Relaxed structures: CoNi2Si6

One point defect at a time was put into CoNi2Si6: Co-on-Si antisite (next to 3 Co, 1 Ni and 6 Si); Si-on-Ni antisite. The perfect cell has 36 atoms. Its lattice was held, and the atoms relaxed.

A neutral Co-on-Si antisite (next to 3 Co, 1 Ni and 6 Si) in CoNi2Si6 (P-3m1), 36-atom cell, spin-polarized, relaxed in PBEsol (VASP):
{"group": "P3m1", "cell": {"a": 7.532, "c": 9.323}, "sites": [["Co", "1a", 0, 0, 0.5861], ["Co", "1b", "1/3", "2/3", 0.5022], ["Co", "3d", 0.3388, 0.1694, 0.4965], ["Ni", "1a", 0, 0, 0.8449], ["Ni", "1c", "2/3", "1/3", 0.1615], ["Ni", "3d", 0, 0.5, 0.8323], ["Ni", "3d", 0.1674, 0.3349, 0.1676], ["Si", "1a", 0, 0, 0.088], ["Si", "1b", "1/3", "2/3", 0.2599], ["Si", "1b", "1/3", "2/3", 0.7441], ["Si", "1c", "2/3", "1/3", 0.4179], ["Si", "1c", "2/3", "1/3", 0.9112], ["Si", "3d", 0.0003, 0.5001, 0.0823], ["Si", "3d", 0.1641, 0.3283, 0.4246], ["Si", "3d", 0.168, 0.3359, 0.9179], ["Si", "3d", 0.3233, 0.1616, 0.7402], ["Si", "3d", 0.3355, 0.1678, 0.2542], ["Si", "3d", 0.5003, 0.0005, 0.5791]]}

A neutral Si-on-Ni antisite in CoNi2Si6 (P-3m1), 36-atom cell, relaxed in PBEsol (VASP):
{"group": "P3m1", "cell": {"a": 7.532, "c": 9.323}, "sites": [["Co", "1b", "1/3", "2/3", 0.4982], ["Co", "3d", 0.3335, 0.1668, 0.4991], ["Ni", "1c", "2/3", "1/3", 0.1676], ["Ni", "3d", 0.1671, 0.3342, 0.1678], ["Ni", "3d", 0.5001, 0.0001, 0.834], ["Si", "1a", 0, 0, 0.094], ["Si", "1a", 0, 0, 0.569], ["Si", "1a", 0, 0, 0.8327], ["Si", "1b", "1/3", "2/3", 0.2564], ["Si", "1b", "1/3", "2/3", 0.7405], ["Si", "1c", "2/3", "1/3", 0.4196], ["Si", "1c", "2/3", "1/3", 0.92], ["Si", "3d", 0.0018, 0.5009, 0.5776], ["Si", "3d", 0.1675, 0.335, 0.4197], ["Si", "3d", 0.173, 0.3459, 0.9203], ["Si", "3d", 0.3348, 0.1674, 0.2567], ["Si", "3d", 0.3477, 0.1739, 0.74], ["Si", "3d", 0.5008, 0.0016, 0.0855]]}
